Tetragonal Ta3Ti2C5 from first principles

The starting structure is that of TaC (Fm-3m), with 2/5 of the Ta replaced by Ti in one ordered arrangement.

r2SCAN: meta-GGA DFT (VASP), gave the structure
PBEsol: plane-wave DFT (VASP), relaxed for itself
PET-MAD-S 1.6: machine-learned potential, relaxed for itself

Computing times, on virtual CPUs of a shared Intel Xeon server
Method | k-points | One run
r2SCAN (VASP) | 11×11×11 | 6.1 min on 2 CPUs
PBEsol (VASP) | 11×11×11 | 2.6 min on 2 CPUs
LAK (VASP) | 11×11×11 | 6.5 min on 2 CPUs
PET-MAD-S 1.6 | n/a | under 1 s on 1 CPU
One run is the wall time to compute the 10-atom cell from scratch, at fixed geometry with those k-points, plus any analysis of its bands, orbitals and charges, which differs between methods.

The formation energy's elemental references include diamond-cubic C. The density of states is a broadened average over interpolated bands, and can be 20% or more from the value at the Fermi level itself.

The crystal is tetragonal (I4/mmm). Its primitive cell in fractional coordinates:
a, b, c = 3.131, 3.131, 11.246 Å; α, β, γ = 98°, 82°, 90°
C 0.5 0.5 0
C 0.8981 0.1019 0.2039
C 0.2988 0.7012 0.4025
C 0.7012 0.2988 0.5975
C 0.1019 0.8981 0.7961
Ti 0.7974 0.2026 0.4051
Ti 0.2026 0.7974 0.5949
Ta 0.6039 0.3961 0.7921
Ta 0 0 0
Ta 0.3961 0.6039 0.2079

Property | r2SCAN | PBEsol | PET-MAD-S 1.6
Formation energy (eV/atom) | −0.887 | −0.799 | −0.893
Volume per atom (Å³) | 10.81 | 10.60 | 10.77
Bulk modulus (GPa) | n/a | n/a | 248
Density of states at E_F (states/eV per atom) | 0.29 | 0.30 | n/a

It has no band gap in r2SCAN, and the states at the Fermi level are mainly Ta d and Ti d.

At 0 K, PET-MAD-S 1.6 finds no imaginary vibration in a supercell of 40 atoms.